Crystal record: ScGeNbO6 (P42nm)

The starting structure is a calculated one from the Alexandria database (agm005074468).

How was it computed?
Our DFT code relaxed the cell in HSE06, with our DFT code's soft PAW datasets, plane waves to 420 eV, Gaussian smearing of 0.02 eV. A copy was also relaxed with the machine-learned potential MACE-MPA-0 and PBEsol (our DFT code).

Computing times, on virtual CPUs of a shared Intel Xeon server
Method | k-points | One run
HSE06 (our DFT code) | 5×5×2 | 1.9 min on 2 CPUs
PBEsol (our DFT code) | 5×5×2 | 49 s on 1 CPU
r2SCAN (our DFT code) | 5×5×2 | 85 s on 1 CPU
r2SCAN+rVV10 (our DFT code) | 5×5×2 | 40 s on 1 CPU
mTASK (VASP) | 5×5×2 | not given
r2SCANh (our DFT code) | 4×4×2 | 2.2 min on 2 CPUs
MACE-MPA-0 | n/a | under 1 s on 1 CPU
One run is the wall time to compute the 18-atom cell from scratch, at fixed geometry with those k-points, plus any analysis of its bands, orbitals and charges, which differs between methods. Semilocal runs correct the energies, forces and stresses of r2SCANh (our DFT code) for a coarse k-mesh, and a single run's time leaves them out.

Where are the atoms?
The crystal is tetragonal, P42nm (No. 102), with a = 4.645 Å, c = 9.105 Å. Its sites are O 4c (0.183, 0.183, 0.489), 4c (0.196, 0.196, 0.177), 4c (0.207, 0.207, 0.817); Sc 2a (0, 0, 0.000); Ge 2a (0, 0, 0.330); Nb 2a (0, 0, 0.667). Sc has 6 O at 2.07 to 2.14 Å; Nb has 6 O at 1.93 to 2.02 Å; Ge has 6 O at 1.88 to 1.93 Å.

What is known of its stability?
At 0 K, PBEsol finds no imaginary vibration at the zone centre.

What does the calculation predict?
Method | Formation energy (eV/atom) | Bulk modulus (GPa) | Shear modulus (GPa)
HSE06 | −2.654 | n/a | n/a
MACE-MPA-0 | n/a | 179 | 91
PBEsol | −2.629 | 208 | 101